Relaxed structures from a DFT study of In on Zn's site in ZnO (P63mc)

They can include metastable forms and reference structures, such as a clean host or a free molecule. Learned potentials proposed many of the starting structures, and made any amorphous part.

A periodic cell (InO36Zn35, charge +1), relaxed in r2SCAN:
72
Lattice="9.7064 0 0 4.8532 8.406 0 0 0 10.4233" pbc="T T T"
Zn 3.302 1.878 0.007
Zn 6.426 1.882 0.005
Zn 8.059 4.719 0.009
Zn 11.368 4.719 0.008
Zn 6.5 7.418 0.007
Zn 12.934 7.423 0.007
O 3.228 1.862 1.973
O 6.483 1.862 1.972
O 4.855 4.668 1.961
O 8.096 4.661 1.976
O 11.318 4.662 1.974
O 6.47 7.479 1.974
O 9.706 7.469 1.965
O 12.946 7.481 1.974
O 9.711 1.869 2.055
Zn 4.854 0.927 2.603
Zn 3.242 3.735 2.603
Zn 6.464 3.733 2.606
Zn 4.852 6.529 2.607
Zn 8.092 6.536 2.607
Zn 11.321 6.538 2.602
Zn 1.657 0.909 2.676
Zn 8.054 0.911 2.675
Zn 9.707 3.779 2.678
O 1.625 0.939 4.63
O 4.864 0.935 4.57
O 8.107 0.942 4.628
O 3.248 3.741 4.57
O 6.474 3.738 4.574
O 9.716 3.737 4.631
O 4.86 6.537 4.574
O 8.097 6.54 4.575
O 11.332 6.544 4.57
Zn 3.264 1.883 5.201
Zn 6.468 1.879 5.205
Zn 4.862 4.673 5.21
Zn 8.079 4.679 5.206
Zn 11.353 4.685 5.201
Zn 6.477 7.457 5.206
Zn 9.717 7.476 5.199
Zn 12.952 7.46 5.206
Zn 9.722 1.875 5.259
O 3.249 1.876 7.177
O 6.463 1.876 7.179
O 4.855 4.668 7.187
O 8.075 4.672 7.18
O 11.341 4.673 7.177
O 6.469 7.456 7.181
O 9.709 7.47 7.172
O 12.947 7.457 7.18
O 9.71 1.868 7.265
Zn 1.657 0.911 7.747
Zn 8.055 0.912 7.748
Zn 9.708 3.779 7.746
Zn 4.854 0.926 7.792
Zn 3.242 3.736 7.812
Zn 6.465 3.735 7.813
Zn 4.853 6.529 7.812
Zn 8.094 6.538 7.792
Zn 11.321 6.538 7.795
O 1.699 0.89 9.76
O 4.863 0.924 9.769
O 8.027 0.896 9.761
O 3.235 3.733 9.794
O 6.484 3.736 9.794
O 9.711 3.825 9.761
O 4.861 6.546 9.793
O 8.109 6.547 9.769
O 11.323 6.549 9.772
In 9.719 1.874 10.407
Zn 4.861 4.672 10.414
Zn 9.716 7.476 10.418

A periodic cell (InO70Zn69, charge +1), relaxed in r2SCAN:
140
Lattice="9.7064 5.604 -5.2116 3.2355 11.208 5.2116 11.3242 -2.802 5.2116" pbc="T T T"
O 8.095 4.675 -3.235
O 11.32 4.681 -3.229
O 9.709 7.473 -3.163
Zn 6.469 3.731 -2.607
Zn 9.71 3.735 -2.587
Zn 8.048 6.515 -2.553
Zn 11.37 6.517 -2.54
O 1.696 0.888 -0.653
O 6.471 3.738 -0.633
O 9.705 3.746 -0.617
O 12.932 3.74 -0.625
O 16.15 3.728 -0.641
O 8.091 6.539 -0.6
O 11.334 6.545 -0.59
O 14.564 6.548 -0.627
O 9.717 9.345 -0.59
O 12.951 9.344 -0.618
O 11.337 12.138 -0.627
Zn 3.312 1.874 0.011
Zn 6.488 1.874 0.001
Zn 9.703 1.877 0.001
Zn 12.951 1.875 0.001
Zn 4.861 4.674 0
Zn 8.083 4.664 0.018
Zn 11.324 4.669 0.022
Zn 14.543 4.682 -0.006
Zn 17.719 4.679 0.009
Zn 6.463 7.469 0.018
Zn 9.709 7.473 0.027
Zn 12.96 7.486 0.027
Zn 16.174 7.483 0.015
Zn 8.088 10.273 0.023
Zn 11.346 10.28 0.027
Zn 14.565 10.275 0.032
Zn 12.952 13.065 0.015
O 4.838 -0.929 1.976
O 3.228 1.87 1.977
O 6.463 1.873 1.979
O 9.686 1.88 1.982
O 12.955 1.879 1.981
O 16.183 1.87 1.972
O 1.617 4.66 1.977
O 4.848 4.666 1.975
O 8.075 4.668 1.988
O 11.32 4.669 1.994
O 14.565 4.675 1.971
O 17.802 4.671 1.976
O 6.462 7.462 1.988
O 9.703 7.47 1.997
O 12.948 7.478 1.998
O 16.187 7.475 1.991
O 19.421 7.46 1.983
O 8.086 10.271 1.993
O 11.332 10.276 1.998
O 14.56 10.274 2.007
O 17.791 10.269 1.99
O 9.714 13.078 1.971
O 12.95 13.082 1.991
O 16.172 13.073 1.991
Zn 11.318 0.98 2.542
Zn 4.856 0.934 2.608
Zn 8.073 0.939 2.607
Zn 14.569 0.939 2.603
Zn 3.243 3.738 2.621
Zn 6.46 3.737 2.619
Zn 9.694 3.748 2.612
Zn 16.172 3.735 2.604
Zn 12.948 3.75 2.604
Zn 4.849 6.526 2.62
Zn 8.083 6.535 2.611
Zn 11.328 6.541 2.611
Zn 14.566 6.539 2.608
Zn 17.796 6.538 2.625
Zn 6.475 9.323 2.612
Zn 9.711 9.341 2.611
Zn 12.943 9.341 2.636
Zn 16.177 9.341 2.633
Zn 19.407 9.34 2.613
Zn 8.104 12.14 2.603
Zn 11.329 12.147 2.608
Zn 14.561 12.14 2.634
Zn 17.793 12.138 2.609
Zn 16.177 14.936 2.612
Zn 21.037 6.586 2.672
O 9.629 -1.914 4.557
O 8.094 0.933 4.591
O 14.555 0.929 4.586
O 11.325 1.024 4.558
O 6.469 3.739 4.596
O 16.179 3.733 4.579
O 9.698 3.761 4.588
O 12.949 3.763 4.58
O 4.857 6.532 4.595
O 8.092 6.539 4.587
O 11.329 6.544 4.588
O 14.568 6.541 4.584
O 17.802 6.532 4.595
O 3.237 9.342 4.59
O 6.489 9.319 4.588
O 9.715 9.34 4.588
O 12.953 9.346 4.618
O 16.176 9.342 4.617
O 19.413 9.328 4.587
O 8.117 12.132 4.579
O 11.331 12.148 4.584
O 14.561 12.139 4.618
O 17.791 12.139 4.586
O 21.012 12.12 4.571
In 11.325 -0.933 5.187
Zn 9.665 1.926 5.228
Zn 12.988 1.93 5.223
Zn 8.075 4.686 5.225
Zn 11.323 4.682 5.21
Zn 14.574 4.681 5.213
Zn 6.479 7.451 5.225
Zn 9.708 7.472 5.207
Zn 12.949 7.467 5.204
Zn 16.184 7.465 5.213
Zn 4.882 10.207 5.228
Zn 8.099 10.265 5.21
Zn 11.323 10.283 5.204
Zn 14.564 10.276 5.242
Zn 17.807 10.277 5.212
Zn 21.035 10.251 5.206
Zn 22.619 13.003 5.221
Zn 19.407 13.071 5.205
O 11.322 4.652 7.188
O 14.561 4.66 7.191
O 12.94 7.448 7.188
O 16.178 7.449 7.193
O 9.701 7.468 7.187
O 11.303 10.283 7.188
O 17.811 10.279 7.192
O 14.556 10.272 7.264
Zn 12.894 9.312 7.749
Zn 12.945 3.736 7.82
Zn 11.311 6.521 7.801
Zn 14.557 6.522 7.819
Zn 9.687 9.334 7.801
Zn 16.214 9.312 7.754

A periodic cell (InO36Zn35, charge +1), relaxed in HSE06:
72
Lattice="9.7064 0 0 4.8532 8.406 0 0 0 10.4233" pbc="T T T"
Zn 3.297 1.88 0.008
Zn 6.426 1.88 0.008
Zn 8.06 4.714 0.008
Zn 11.367 4.715 0.008
Zn 6.496 7.422 0.008
Zn 12.932 7.424 0.008
O 3.231 1.865 1.975
O 6.482 1.865 1.975
O 9.711 1.868 2.034
O 4.856 4.669 1.962
O 8.097 4.663 1.975
O 11.322 4.664 1.975
O 6.472 7.478 1.975
O 9.71 7.471 1.97
O 12.948 7.479 1.975
Zn 4.857 0.928 2.605
Zn 3.244 3.738 2.604
Zn 6.467 3.737 2.604
Zn 4.856 6.529 2.605
Zn 8.095 6.538 2.605
Zn 11.324 6.539 2.605
Zn 1.657 0.91 2.663
Zn 8.055 0.911 2.663
Zn 9.709 3.777 2.664
O 1.622 0.938 4.62
O 4.861 0.936 4.574
O 8.1 0.938 4.619
O 3.245 3.74 4.575
O 6.475 3.74 4.575
O 9.714 3.735 4.62
O 4.861 6.537 4.575
O 8.096 6.541 4.574
O 11.331 6.541 4.574
Zn 3.258 1.88 5.204
Zn 6.466 1.881 5.205
Zn 9.715 1.871 5.247
Zn 4.861 4.673 5.209
Zn 8.081 4.68 5.205
Zn 11.348 4.68 5.205
Zn 6.477 7.458 5.205
Zn 9.714 7.475 5.199
Zn 12.952 7.458 5.205
O 3.25 1.875 7.182
O 6.464 1.875 7.182
O 4.856 4.669 7.189
O 8.08 4.674 7.182
O 11.34 4.675 7.183
O 6.473 7.457 7.182
O 9.71 7.471 7.177
O 12.947 7.458 7.182
O 9.711 1.868 7.256
Zn 1.657 0.912 7.746
Zn 8.058 0.913 7.746
Zn 9.71 3.777 7.746
Zn 4.857 0.926 7.799
Zn 3.243 3.737 7.811
Zn 6.469 3.737 7.81
Zn 4.856 6.53 7.81
Zn 8.097 6.539 7.798
Zn 11.322 6.54 7.799
O 1.688 0.898 9.766
O 4.861 0.925 9.78
O 8.036 0.901 9.767
O 3.235 3.733 9.795
O 6.484 3.734 9.795
O 9.713 3.813 9.766
O 4.86 6.547 9.795
O 8.104 6.545 9.779
O 11.323 6.546 9.78
In 9.716 1.872 10.4
Zn 4.86 4.672 10.412
Zn 9.714 7.474 10.421

A periodic cell (InO36Zn35, net moment 1 μB), relaxed in HSE06:
72
Lattice="9.7064 0 0 4.8532 8.406 0 0 0 10.4233" pbc="T T T"
Zn 3.297 1.879 0.011
Zn 6.435 1.879 0.011
Zn 8.068 4.71 0.012
Zn 11.37 4.71 0.011
Zn 6.499 7.426 0.012
Zn 12.939 7.427 0.011
Zn 9.719 7.474 0.001
O 3.24 1.866 1.981
O 6.487 1.867 1.98
O 4.863 4.671 1.969
O 8.103 4.667 1.982
O 11.33 4.667 1.981
O 6.48 7.478 1.981
O 9.717 7.472 1.975
O 12.954 7.478 1.981
O 9.718 1.869 2.06
Zn 4.863 0.929 2.608
Zn 3.249 3.738 2.606
Zn 6.475 3.738 2.607
Zn 4.862 6.532 2.607
Zn 8.102 6.54 2.608
Zn 11.33 6.54 2.607
Zn 1.663 0.912 2.665
Zn 8.063 0.913 2.664
Zn 9.716 3.778 2.666
O 1.63 0.936 4.624
O 4.865 0.934 4.578
O 8.1 0.937 4.623
O 3.25 3.74 4.578
O 6.479 3.741 4.578
O 9.718 3.74 4.625
O 4.865 6.536 4.579
O 8.102 6.541 4.579
O 11.334 6.542 4.578
Zn 3.262 1.881 5.208
Zn 6.47 1.881 5.208
Zn 9.719 1.871 5.238
Zn 4.865 4.673 5.214
Zn 8.085 4.681 5.209
Zn 11.352 4.681 5.208
Zn 6.482 7.458 5.209
Zn 9.719 7.475 5.207
Zn 12.955 7.459 5.208
O 3.257 1.877 7.182
O 6.469 1.877 7.183
O 9.716 1.869 7.242
O 4.863 4.67 7.191
O 8.084 4.677 7.183
O 11.347 4.677 7.183
O 6.479 7.457 7.183
O 9.716 7.472 7.183
O 12.953 7.458 7.183
Zn 1.658 0.915 7.749
Zn 9.715 3.773 7.749
Zn 4.862 0.929 7.807
Zn 8.067 0.916 7.751
Zn 3.248 3.738 7.816
Zn 6.475 3.738 7.816
Zn 4.862 6.533 7.816
Zn 8.102 6.54 7.808
Zn 11.329 6.54 7.808
O 1.701 0.892 9.759
O 4.865 0.925 9.784
O 8.03 0.894 9.761
O 3.242 3.734 9.797
O 6.486 3.735 9.798
O 9.717 3.822 9.759
O 4.865 6.543 9.797
O 8.108 6.544 9.785
O 11.327 6.545 9.784
In 9.721 1.871 10.414
Zn 4.865 4.671 10.419

A periodic cell (InO36Zn35, charge +1), relaxed in DD-RSH-CAM:
72
Lattice="9.7064 0 0 4.8532 8.406 0 0 0 10.4233" pbc="T T T"
Zn 3.295 1.879 0.007
Zn 6.427 1.879 0.006
Zn 8.061 4.712 0.006
Zn 11.365 4.713 0.007
Zn 6.495 7.424 0.006
Zn 12.932 7.425 0.006
O 3.232 1.864 1.975
O 6.482 1.865 1.975
O 9.711 1.868 2.025
O 4.856 4.669 1.963
O 8.098 4.664 1.975
O 11.322 4.664 1.975
O 6.473 7.478 1.975
O 9.71 7.471 1.971
O 12.947 7.479 1.975
Zn 4.857 0.928 2.605
Zn 3.244 3.738 2.603
Zn 6.468 3.738 2.604
Zn 4.856 6.53 2.604
Zn 8.095 6.539 2.605
Zn 11.324 6.539 2.605
Zn 1.656 0.912 2.659
Zn 8.057 0.913 2.66
Zn 9.709 3.776 2.66
O 1.621 0.938 4.618
O 4.861 0.936 4.576
O 8.099 0.938 4.617
O 3.245 3.739 4.576
O 6.475 3.74 4.576
O 9.713 3.734 4.618
O 4.861 6.537 4.576
O 8.096 6.54 4.576
O 11.331 6.54 4.576
Zn 3.256 1.879 5.204
Zn 6.466 1.88 5.205
Zn 9.714 1.87 5.242
Zn 4.86 4.672 5.208
Zn 8.081 4.679 5.204
Zn 11.346 4.679 5.205
Zn 6.477 7.458 5.205
Zn 9.714 7.474 5.2
Zn 12.951 7.459 5.205
O 3.249 1.873 7.184
O 6.466 1.874 7.184
O 4.857 4.669 7.19
O 8.082 4.674 7.183
O 11.338 4.675 7.184
O 6.474 7.459 7.184
O 9.71 7.471 7.179
O 12.947 7.46 7.184
O 9.711 1.868 7.253
Zn 1.655 0.913 7.747
Zn 8.06 0.914 7.747
Zn 9.71 3.775 7.747
Zn 4.857 0.928 7.8
Zn 3.243 3.737 7.809
Zn 6.47 3.738 7.809
Zn 4.857 6.532 7.809
Zn 8.097 6.539 7.799
Zn 11.323 6.54 7.8
O 1.682 0.901 9.77
O 4.861 0.926 9.783
O 8.04 0.903 9.77
O 3.235 3.733 9.797
O 6.484 3.734 9.796
O 9.713 3.805 9.769
O 4.86 6.547 9.796
O 8.103 6.544 9.783
O 11.323 6.545 9.783
In 9.715 1.872 10.399
Zn 4.86 4.672 10.412
Zn 9.713 7.474 10.42

A periodic cell (InO36Zn35, net moment 1 μB), relaxed in DD-RSH-CAM:
72
Lattice="9.7064 0 0 4.8532 8.406 0 0 0 10.4233" pbc="T T T"
Zn 3.295 1.878 0.01
Zn 6.435 1.878 0.009
Zn 8.069 4.708 0.01
Zn 11.368 4.709 0.009
Zn 6.498 7.428 0.01
Zn 12.938 7.428 0.009
Zn 9.718 7.474 0
O 3.241 1.866 1.981
O 6.487 1.866 1.981
O 4.864 4.671 1.97
O 8.104 4.668 1.982
O 11.33 4.668 1.981
O 6.481 7.478 1.982
O 9.717 7.473 1.976
O 12.953 7.479 1.981
O 9.718 1.87 2.052
Zn 4.863 0.93 2.608
Zn 3.25 3.738 2.605
Zn 6.476 3.739 2.606
Zn 4.863 6.533 2.606
Zn 8.102 6.54 2.608
Zn 11.331 6.541 2.607
Zn 1.662 0.914 2.662
Zn 8.065 0.915 2.661
Zn 9.716 3.776 2.663
O 1.629 0.935 4.623
O 4.865 0.934 4.58
O 8.1 0.936 4.622
O 3.249 3.74 4.579
O 6.479 3.74 4.579
O 9.717 3.739 4.623
O 4.864 6.537 4.58
O 8.101 6.541 4.58
O 11.334 6.541 4.58
Zn 3.26 1.879 5.208
Zn 6.47 1.879 5.208
Zn 9.718 1.871 5.235
Zn 4.865 4.672 5.212
Zn 8.086 4.68 5.208
Zn 11.35 4.68 5.208
Zn 6.482 7.459 5.208
Zn 9.718 7.475 5.207
Zn 12.955 7.46 5.208
O 3.257 1.876 7.183
O 6.47 1.876 7.184
O 9.717 1.869 7.24
O 4.863 4.671 7.191
O 8.086 4.677 7.184
O 11.346 4.677 7.184
O 6.48 7.459 7.184
O 9.716 7.473 7.185
O 12.953 7.46 7.184
Zn 1.657 0.917 7.751
Zn 4.863 0.93 7.807
Zn 8.069 0.917 7.752
Zn 3.249 3.738 7.815
Zn 6.476 3.738 7.815
Zn 9.716 3.771 7.75
Zn 4.863 6.534 7.814
Zn 8.102 6.54 7.808
Zn 11.331 6.54 7.808
O 1.696 0.895 9.763
O 4.864 0.926 9.786
O 8.034 0.897 9.764
O 3.242 3.734 9.799
O 6.486 3.735 9.799
O 9.717 3.816 9.763
O 4.864 6.543 9.799
O 8.107 6.543 9.787
O 11.328 6.544 9.787
In 9.72 1.87 10.414
Zn 4.864 4.671 10.418
